Relaxed structures: CrSn

In CrSn, every Sn atom was replaced by Si, Ga or Pb. Each began in the structure of CrSn, and the atoms and the lattice relaxed within its symmetry.

CrSn (P212121), spin-polarized, relaxed in r2SCAN (VASP):
{"group": "P2_12_12_1", "cell": {"a": 5.358, "b": 5.424, "c": 5.455}, "sites": [["Cr", "4a", 0.1333, 0.8507, 0.36], ["Sn", "4a", 0.147, 0.6541, 0.8391]]}

CrSn (P212121), spin-polarized, relaxed in PBEsol (VASP):
{"group": "P2_12_12_1", "cell": {"a": 5.149, "b": 5.165, "c": 5.195}, "sites": [["Cr", "4a", 0.1073, 0.1081, 0.6146], ["Sn", "4a", 0.0878, 0.5967, 0.4008]]}

CrSi (P212121), relaxed in r2SCAN (VASP):
{"group": "P2_12_12_1", "cell": {"a": 4.558, "b": 4.558, "c": 4.559}, "sites": [["Cr", "4a", 0.1374, 0.8626, 0.3626], ["Si", "4a", 0.1519, 0.6519, 0.8482]]}

CrSi (started in P212121), relaxed in PBEsol (VASP):
{"group": "P2_13", "cell": {"a": 4.547}, "sites": [["Cr", "4a", 0.1121, 0.1121, 0.1121], ["Si", "4a", 0.0978, 0.5978, 0.9022]]}

CrGa (P21), spin-polarized, relaxed in r2SCAN (VASP):
{"group": "P2_1", "cell": {"a": 4.446, "b": 5.444, "c": 4.844, "beta": 90.01}, "sites": [["Cr", "2a", 0.2498, 0.8735, 0.3262], ["Cr", "2a", 0.2501, 0.6266, 0.8261], ["Ga", "2a", 0.2499, 0.1242, 0.8467], ["Ga", "2a", 0.2501, 0.3757, 0.3469]]}

CrGa (started in P21), spin-polarized, relaxed in PBEsol (VASP) (doubtful: it relaxed to a cell whose proportions differ from the given one's by over 8%):
{"group": "Pnma", "cell": {"a": 4.703, "b": 4.246, "c": 5.233}, "sites": [["Cr", "4c", 0.0651, 0.25, 0.6199], ["Ga", "4c", 0.0991, 0.25, 0.1228]]}

CrPb (P21), spin-polarized, relaxed in r2SCAN (VASP):
{"group": "P2_1", "cell": {"a": 5.664, "b": 5.607, "c": 5.678, "beta": 90.0}, "sites": [["Cr", "2a", 0.1023, 0.6165, 0.3546], ["Cr", "2a", 0.3976, 0.3835, 0.8545], ["Pb", "2a", 0.098, 0.1032, 0.1612], ["Pb", "2a", 0.4021, 0.8968, 0.6612]]}

CrPb (started in P21), spin-polarized, relaxed in PBEsol (VASP):
{"group": "P2_12_12_1", "cell": {"a": 5.457, "b": 5.466, "c": 5.472}, "sites": [["Cr", "4a", 0.1179, 0.8936, 0.8935], ["Pb", "4a", 0.1013, 0.413, 0.0962]]}

CrGa (P21), held on the lattice of CrSn, spin-polarized, relaxed in r2SCAN (VASP):
{"group": "P2_1", "cell": {"a": 5.428, "b": 5.359, "c": 5.452, "beta": 90.02}, "sites": [["Cr", "2a", 0.1235, 0.599, 0.3649], ["Cr", "2a", 0.3751, 0.4011, 0.8644], ["Ga", "2a", 0.1225, 0.0685, 0.1409], ["Ga", "2a", 0.3786, 0.9315, 0.6408]]}

CrGa (P21), held on the lattice of CrSn, spin-polarized, relaxed in PBEsol (VASP):
{"group": "P2_1", "cell": {"a": 5.149, "b": 5.195, "c": 5.165, "beta": 90.0}, "sites": [["Cr", "2a", 0.1467, 0.6034, 0.124], ["Cr", "2a", 0.353, 0.8968, 0.6251], ["Ga", "2a", 0.1555, 0.4142, 0.6174], ["Ga", "2a", 0.3445, 0.0856, 0.1184]]}
